Relaxed structures: Pb3SnS4

In Pb3SnS4, every S atom was replaced by Se or Te. Each began in the structure of Pb3SnS4, and the atoms and the lattice relaxed within its symmetry.

Pb3SnS4 (C2/m), relaxed in r2SCAN (our DFT code):
{"group": "C2/m", "cell": {"a": 13.919, "b": 4.197, "c": 7.27, "beta": 100.03}, "sites": [["Pb", "2b", 0, 0.5, 0], ["Pb", "4i", 0.249, 0, 0.251], ["S", "4i", 0.1218, 0.5, 0.3795], ["S", "4i", 0.1241, 0, 0.869], ["Sn", "2c", 0, 0, 0.5]]}

Pb3SnS4 (C2/m), relaxed in PBEsol (our DFT code):
{"group": "C2/m", "cell": {"a": 13.739, "b": 4.146, "c": 7.175, "beta": 99.99}, "sites": [["Pb", "2b", 0, 0.5, 0], ["Pb", "4i", 0.2481, 0, 0.2503], ["S", "4i", 0.1216, 0.5, 0.3799], ["S", "4i", 0.124, 0, 0.8684], ["Sn", "2c", 0, 0, 0.5]]}

Pb3SnS4 (C2/m), relaxed in AM05 (VASP):
{"group": "C2/m", "cell": {"a": 13.758, "b": 4.153, "c": 7.193, "beta": 100.04}, "sites": [["Pb", "2b", 0, 0.5, 0], ["Pb", "4i", 0.2484, 0, 0.2505], ["S", "4i", 0.1216, 0.5, 0.3797], ["S", "4i", 0.124, 0, 0.8687], ["Sn", "2c", 0, 0, 0.5]]}

Pb3SnS4 (C2/m), relaxed in GAM (VASP):
{"group": "C2/m", "cell": {"a": 14.29, "b": 4.309, "c": 7.464, "beta": 100.02}, "sites": [["Pb", "2b", 0, 0.5, 0], ["Pb", "4i", 0.2495, 0.5, 0.7484], ["S", "4i", 0.1227, 0.5, 0.3783], ["S", "4i", 0.1242, 0, 0.8705], ["Sn", "2c", 0, 0, 0.5]]}

Pb3SnS4 (C2/m), relaxed in LAK (VASP):
{"group": "C2/m", "cell": {"a": 14.181, "b": 4.277, "c": 7.407, "beta": 100.03}, "sites": [["Pb", "2b", 0, 0.5, 0], ["Pb", "4i", 0.2499, 0.5, 0.7485], ["S", "4i", 0.1226, 0.5, 0.3787], ["S", "4i", 0.1241, 0, 0.87], ["Sn", "2c", 0, 0, 0.5]]}

Pb3SnS4 (C2/m), relaxed in HSE06 (our DFT code):
{"group": "C2/m", "cell": {"a": 13.91, "b": 4.193, "c": 7.267, "beta": 100.04}, "sites": [["Pb", "2b", 0, 0.5, 0], ["Pb", "4i", 0.2494, 0, 0.2512], ["S", "4i", 0.122, 0.5, 0.3792], ["S", "4i", 0.1241, 0, 0.8694], ["Sn", "2c", 0, 0, 0.5]]}

Pb3SnS4 (C2/m), relaxed in HISS (our DFT code):
{"group": "C2/m", "cell": {"a": 13.87, "b": 4.181, "c": 7.246, "beta": 100.05}, "sites": [["Pb", "2b", 0, 0.5, 0], ["Pb", "4i", 0.2496, 0, 0.2513], ["S", "4i", 0.1222, 0.5, 0.3791], ["S", "4i", 0.1241, 0, 0.8695], ["Sn", "2c", 0, 0, 0.5]]}

Pb3SnS4 (C2/m), relaxed in LDA (CP2K):
{"group": "C2/m", "cell": {"a": 13.549, "b": 4.088, "c": 7.074, "beta": 99.98}, "sites": [["Pb", "2b", 0, 0.5, 0], ["Pb", "4i", 0.2483, 0, 0.2498], ["S", "4i", 0.1222, 0.5, 0.3791], ["S", "4i", 0.1242, 0, 0.8695], ["Sn", "2c", 0, 0, 0.5]]}

Pb3SnSe4 (C2/m), relaxed in r2SCAN (our DFT code):
{"group": "C2/m", "cell": {"a": 14.402, "b": 4.341, "c": 7.519, "beta": 100.03}, "sites": [["Pb", "2b", 0, 0.5, 0], ["Pb", "4i", 0.2483, 0, 0.2503], ["Se", "4i", 0.1219, 0.5, 0.3792], ["Se", "4i", 0.1242, 0, 0.8694], ["Sn", "2c", 0, 0, 0.5]]}

Pb3SnSe4 (C2/m), relaxed in GAM (VASP):
{"group": "C2/m", "cell": {"a": 14.896, "b": 4.491, "c": 7.776, "beta": 100.02}, "sites": [["Pb", "2b", 0, 0.5, 0], ["Pb", "4i", 0.2495, 0, 0.2508], ["Se", "4i", 0.1226, 0.5, 0.3781], ["Se", "4i", 0.1243, 0, 0.8709], ["Sn", "2c", 0, 0, 0.5]]}

Pb3SnSe4 (C2/m), relaxed in LAK (VASP):
{"group": "C2/m", "cell": {"a": 14.712, "b": 4.436, "c": 7.685, "beta": 100.04}, "sites": [["Pb", "2b", 0, 0.5, 0], ["Pb", "4i", 0.2495, 0, 0.2509], ["Se", "4i", 0.1225, 0.5, 0.3782], ["Se", "4i", 0.1243, 0, 0.8707], ["Sn", "2c", 0, 0, 0.5]]}

Pb3SnSe4 (C2/m), relaxed in HISS (our DFT code):
{"group": "C2/m", "cell": {"a": 14.347, "b": 4.324, "c": 7.494, "beta": 100.05}, "sites": [["Pb", "2b", 0, 0.5, 0], ["Pb", "4i", 0.2488, 0, 0.2506], ["Se", "4i", 0.1221, 0.5, 0.3788], ["Se", "4i", 0.1242, 0, 0.8699], ["Sn", "2c", 0, 0, 0.5]]}

Pb3SnSe4 (C2/m), relaxed in LDA (CP2K):
{"group": "C2/m", "cell": {"a": 14.019, "b": 4.225, "c": 7.317, "beta": 100.02}, "sites": [["Pb", "2b", 0, 0.5, 0], ["Pb", "4i", 0.2479, 0, 0.2494], ["Se", "4i", 0.1225, 0.5, 0.3788], ["Se", "4i", 0.1243, 0, 0.87], ["Sn", "2c", 0, 0, 0.5]]}

Pb3SnTe4 (C2/m), relaxed in AM05 (VASP):
{"group": "C2/m", "cell": {"a": 15.062, "b": 4.539, "c": 7.867, "beta": 100.09}, "sites": [["Pb", "2b", 0, 0.5, 0], ["Pb", "4i", 0.2473, 0, 0.2495], ["Sn", "2c", 0, 0, 0.5], ["Te", "4i", 0.1216, 0.5, 0.3799], ["Te", "4i", 0.1242, 0, 0.8686]]}

Pb3SnTe4 (C2/m), relaxed in GAM (VASP):
{"group": "C2/m", "cell": {"a": 15.793, "b": 4.76, "c": 8.248, "beta": 100.06}, "sites": [["Pb", "2b", 0, 0.5, 0], ["Pb", "4i", 0.2493, 0, 0.2508], ["Sn", "2c", 0, 0, 0.5], ["Te", "4i", 0.1224, 0.5, 0.3783], ["Te", "4i", 0.1243, 0, 0.8705]]}

Pb3SnTe4 (C2/m), relaxed in LAK (VASP):
{"group": "C2/m", "cell": {"a": 15.613, "b": 4.707, "c": 8.155, "beta": 100.07}, "sites": [["Pb", "2b", 0, 0.5, 0], ["Pb", "4i", 0.2488, 0, 0.2506], ["Sn", "2c", 0, 0, 0.5], ["Te", "4i", 0.1221, 0.5, 0.379], ["Te", "4i", 0.1242, 0, 0.8697]]}

Pb3SnTe4 (C2/m), relaxed in HSE06 (our DFT code):
{"group": "C2/m", "cell": {"a": 15.195, "b": 4.577, "c": 7.938, "beta": 100.08}, "sites": [["Pb", "2b", 0, 0.5, 0], ["Pb", "4i", 0.2479, 0, 0.25], ["Sn", "2c", 0, 0, 0.5], ["Te", "4i", 0.1218, 0.5, 0.3794], ["Te", "4i", 0.1242, 0, 0.8692]]}

Pb3SnTe4 (C2/m), relaxed in HISS (our DFT code):
{"group": "C2/m", "cell": {"a": 15.156, "b": 4.567, "c": 7.918, "beta": 100.08}, "sites": [["Pb", "2b", 0, 0.5, 0], ["Pb", "4i", 0.2482, 0, 0.2501], ["Sn", "2c", 0, 0, 0.5], ["Te", "4i", 0.122, 0.5, 0.3792], ["Te", "4i", 0.1242, 0, 0.8695]]}

Pb3SnTe4 (C2/m), relaxed in LDA (CP2K):
{"group": "C2/m", "cell": {"a": 14.844, "b": 4.475, "c": 7.751, "beta": 100.07}, "sites": [["Pb", "2b", 0, 0.5, 0], ["Pb", "4i", 0.2478, 0, 0.2492], ["Sn", "2c", 0, 0, 0.5], ["Te", "4i", 0.1226, 0.5, 0.3786], ["Te", "4i", 0.1244, 0, 0.8703]]}

Pb3SnSe4 (C2/m), held on the lattice of Pb3SnS4, relaxed in r2SCAN (our DFT code):
{"group": "C2/m", "cell": {"a": 13.919, "b": 4.197, "c": 7.27, "beta": 100.03}, "sites": [["Pb", "2b", 0, 0.5, 0], ["Pb", "4i", 0.2466, 0, 0.2492], ["Se", "4i", 0.1214, 0.5, 0.3808], ["Se", "4i", 0.1241, 0, 0.8675], ["Sn", "2c", 0, 0, 0.5]]}

Pb3SnSe4 (C2/m), held on the lattice of Pb3SnS4, relaxed in PBEsol (our DFT code):
{"group": "C2/m", "cell": {"a": 13.739, "b": 4.146, "c": 7.175, "beta": 100.0}, "sites": [["Pb", "2b", 0, 0.5, 0], ["Pb", "4i", 0.246, 0, 0.2487], ["Se", "4i", 0.1213, 0.5, 0.3814], ["Se", "4i", 0.1241, 0, 0.8668], ["Sn", "2c", 0, 0, 0.5]]}

Pb3SnSe4 (C2/m), held on the lattice of Pb3SnS4, relaxed in GAM (VASP):
{"group": "C2/m", "cell": {"a": 14.29, "b": 4.309, "c": 7.465, "beta": 100.04}, "sites": [["Pb", "2b", 0, 0.5, 0], ["Pb", "4i", 0.2479, 0, 0.2498], ["Se", "4i", 0.1219, 0.5, 0.3792], ["Se", "4i", 0.1243, 0, 0.8695], ["Sn", "2c", 0, 0, 0.5]]}

Pb3SnSe4 (C2/m), held on the lattice of Pb3SnS4, relaxed in LAK (VASP):
{"group": "C2/m", "cell": {"a": 14.182, "b": 4.276, "c": 7.407, "beta": 100.04}, "sites": [["Pb", "2b", 0, 0.5, 0], ["Pb", "4i", 0.2476, 0, 0.2498], ["Se", "4i", 0.1217, 0.5, 0.3797], ["Se", "4i", 0.1242, 0, 0.8688], ["Sn", "2c", 0, 0, 0.5]]}

Pb3SnSe4 (C2/m), held on the lattice of Pb3SnS4, relaxed in HSE06 (our DFT code):
{"group": "C2/m", "cell": {"a": 13.91, "b": 4.193, "c": 7.267, "beta": 100.04}, "sites": [["Pb", "2b", 0, 0.5, 0], ["Pb", "4i", 0.2469, 0, 0.2494], ["Se", "4i", 0.1214, 0.5, 0.3805], ["Se", "4i", 0.1242, 0, 0.8679], ["Sn", "2c", 0, 0, 0.5]]}

Pb3SnSe4 (C2/m), held on the lattice of Pb3SnS4, relaxed in HISS (our DFT code):
{"group": "C2/m", "cell": {"a": 13.871, "b": 4.181, "c": 7.246, "beta": 100.05}, "sites": [["Pb", "2b", 0, 0.5, 0], ["Pb", "4i", 0.248, 0, 0.2501], ["Se", "4i", 0.1217, 0.5, 0.379], ["Se", "4i", 0.1242, 0, 0.8697], ["Sn", "2c", 0, 0, 0.5]]}

Pb3SnSe4 (C2/m), held on the lattice of Pb3SnS4, relaxed in LDA (CP2K):
{"group": "C2/m", "cell": {"a": 13.55, "b": 4.088, "c": 7.073, "beta": 99.98}, "sites": [["Pb", "2b", 0, 0.5, 0], ["Pb", "4i", 0.247, 0, 0.2488], ["Se", "4i", 0.1221, 0.5, 0.3799], ["Se", "4i", 0.1242, 0, 0.8686], ["Sn", "2c", 0, 0, 0.5]]}
